Relaxed structures: Pd5Zn4Al

Films of Pd5Zn4Al were cut with (110) or (101) faces. Each has the bulk's composition, and bare surfaces. Indices refer to the conventional cell of the ordered crystal (P4/mmm). On the cubic axes of the simpler crystal in which Al and Zn aren't told apart, (110) is of the type {110} and (101) is of the type {510}. The in-plane lattice was held at the bulk's, and all atoms relaxed.

The (110) surface of Pd5Zn4Al (P4/mmm), 8.6 Å film, relaxed in r2SCAN:
40
Lattice="14.8831 0 0 0 4.3337 0 0 0 19.4749" pbc="T T F"
Zn 1.493 0 6.396
Zn 4.451 0 6.391
Al 7.442 0 6.438
Zn 10.432 0 6.391
Zn 13.39 0 6.396
Pd 0 2.167 6.624
Pd 2.985 2.167 6.609
Pd 6.001 2.167 6.612
Pd 8.882 2.167 6.612
Pd 11.898 2.167 6.609
Pd 0 0 8.616
Pd 2.974 0 8.626
Pd 11.909 0 8.626
Pd 5.981 0 8.675
Pd 8.902 0 8.675
Zn 1.487 2.167 8.717
Zn 4.441 2.167 8.694
Al 7.442 2.167 8.67
Zn 10.442 2.167 8.694
Zn 13.396 2.167 8.717
Zn 1.487 0 10.758
Zn 4.441 0 10.781
Al 7.442 0 10.805
Zn 10.442 0 10.781
Zn 13.396 0 10.758
Pd 2.974 2.167 10.849
Pd 5.981 2.167 10.8
Pd 8.902 2.167 10.8
Pd 11.909 2.167 10.849
Pd 0 2.167 10.859
Pd 0 0 12.851
Pd 2.985 0 12.866
Pd 6.001 0 12.863
Pd 8.882 0 12.863
Pd 11.898 0 12.866
Al 7.442 2.167 13.037
Zn 1.493 2.167 13.079
Zn 4.451 2.167 13.084
Zn 10.432 2.167 13.084
Zn 13.39 2.167 13.079

The (110) surface of Pd5Zn4Al (P4/mmm), 8.6 Å film, relaxed in PBEsol:
40
Lattice="14.7344 0 0 0 4.3242 0 0 0 19.4749" pbc="T T F"
Zn 1.473 0 6.385
Zn 4.396 0 6.382
Al 7.367 0 6.42
Zn 10.338 0 6.382
Zn 13.261 0 6.385
Pd 0 2.162 6.637
Pd 2.95 2.162 6.625
Pd 5.933 2.162 6.62
Pd 8.801 2.162 6.62
Pd 11.784 2.162 6.625
Pd 0 0 8.609
Pd 2.945 0 8.619
Pd 11.79 0 8.619
Pd 5.92 0 8.666
Pd 8.815 0 8.666
Zn 1.469 2.162 8.728
Zn 4.393 2.162 8.704
Al 7.367 2.162 8.675
Zn 10.341 2.162 8.704
Zn 13.265 2.162 8.728
Zn 1.469 0 10.747
Zn 13.265 0 10.747
Zn 4.393 0 10.771
Al 7.367 0 10.8
Zn 10.341 0 10.771
Pd 5.92 2.162 10.808
Pd 8.815 2.162 10.808
Pd 0 2.162 10.866
Pd 2.945 2.162 10.856
Pd 11.79 2.162 10.856
Pd 0 0 12.838
Pd 2.95 0 12.85
Pd 5.933 0 12.855
Pd 8.801 0 12.855
Pd 11.784 0 12.85
Zn 1.473 2.162 13.09
Zn 4.396 2.162 13.093
Al 7.367 2.162 13.055
Zn 10.338 2.162 13.093
Zn 13.261 2.162 13.09

The (101) surface of Pd5Zn4Al (P4/mmm), 9.0 Å film, relaxed in r2SCAN:
30
Lattice="15.1953 0 0 0 3.0644 0 0 0 21.382" pbc="T T F"
Zn 0.883 1.532 6.57
Pd 8.815 0 6.681
Pd 11.651 0 7.214
Zn 4.06 1.532 7.185
Pd 14.43 0 7.695
Al 7.179 1.532 7.694
Pd 2.256 0 8.098
Zn 9.98 1.532 8.386
Pd 5.405 0 8.735
Zn 12.723 1.532 8.934
Zn 0.464 1.532 9.4
Pd 8.147 0 9.668
Zn 3.445 1.532 9.909
Pd 11.015 0 10.293
Pd 13.954 0 10.691
Al 6.356 1.532 10.691
Pd 1.697 0 11.089
Zn 9.267 1.532 11.473
Pd 4.565 0 11.714
Zn 12.248 1.532 11.982
Zn 15.184 1.532 12.448
Pd 7.307 0 12.647
Zn 2.732 1.532 12.996
Pd 10.456 0 13.284
Pd 13.477 0 13.687
Al 5.533 1.532 13.688
Pd 1.061 0 14.169
Zn 8.652 1.532 14.197
Pd 3.897 0 14.702
Zn 11.829 1.532 14.812

The (101) surface of Pd5Zn4Al (P4/mmm), 9.0 Å film, relaxed in PBEsol:
30
Lattice="15.0483 0 0 0 3.0577 0 0 0 21.382" pbc="T T F"
Zn 0.924 1.529 6.604
Pd 8.752 0 6.678
Pd 11.568 0 7.213
Zn 4.03 1.529 7.172
Al 7.09 1.529 7.65
Pd 14.325 0 7.718
Pd 2.27 0 8.155
Zn 9.897 1.529 8.371
Pd 5.332 0 8.756
Zn 12.614 1.529 8.934
Zn 0.476 1.529 9.424
Pd 8.051 0 9.621
Zn 3.432 1.529 9.952
Pd 10.897 0 10.269
Pd 13.819 0 10.691
Al 6.294 1.529 10.691
Pd 1.692 0 11.113
Zn 9.157 1.529 11.43
Pd 4.537 0 11.761
Zn 12.112 1.529 11.958
Zn 15.023 1.529 12.448
Pd 7.256 0 12.626
Zn 2.692 1.529 13.011
Pd 10.319 0 13.227
Pd 13.312 0 13.664
Al 5.499 1.529 13.732
Pd 1.021 0 14.169
Zn 8.559 1.529 14.21
Pd 3.836 0 14.704
Zn 11.664 1.529 14.778
